Trigonal RuIrGe4 from first principles

RuIrGe4 was built from RuCoSi4 (R-3m; itself made from CoSi2 by substitution) by replacing Si by Ge, then replacing Co by Ir.

Quantum ESPRESSO relaxed the cell in PBE, with GBRV 1.5 ultrasoft PBE pseudopotentials, cutoffs of 45 Ry for the orbitals and 360 Ry for the density, and Gaussian smearing of 0.1 eV. A copy was also relaxed with the machine-learned potential MACE-MPA-0.

Computing times, on virtual CPUs of a shared server
Method | k-points | One run
PBE (Quantum ESPRESSO) | 10×10×10 | 2.1 min on 6 CPUs
r2SCAN (GPAW) | 10×10×10 | not given
MACE-MPA-0 | n/a | under 1 s on 1 CPU
One run is the wall time to compute the 6-atom cell from scratch, at fixed geometry with those k-points, plus any analysis of its bands, orbitals and charges, which differs between methods.

The density of states is a broadened average over interpolated bands, and can be 20% or more from the value at the Fermi level itself.

data_RuIrGe4
_symmetry_space_group_name_H-M 'R-3m'
_symmetry_Int_Tables_number 166
_cell_length_a 4.127
_cell_length_b 4.127
_cell_length_c 21.436
_cell_angle_alpha 90
_cell_angle_beta 90
_cell_angle_gamma 120
loop_
_atom_site_label
_atom_site_fract_x
_atom_site_fract_y
_atom_site_fract_z
Ge1 0 0 0.1205
Ge2 0 0 0.3779
Ir1 0 0 0.5
Ru1 0 0 0

At 0 K, MACE-MPA-0 finds no imaginary vibration in a supercell of 24 atoms.

Property | Method and value
Formation energy (eV/atom) | PBE gives −0.116, MACE-MPA-0 gives −0.159
Volume per atom (Å³) | PBE gives 17.57, MACE-MPA-0 gives 17.29
Bulk modulus (GPa) | MACE-MPA-0 gives 135
Density of states at E_F (states/eV per atom) | PBE gives 0.63

It has no band gap in PBE, and the states at the Fermi level are mainly Ge p and Ru d.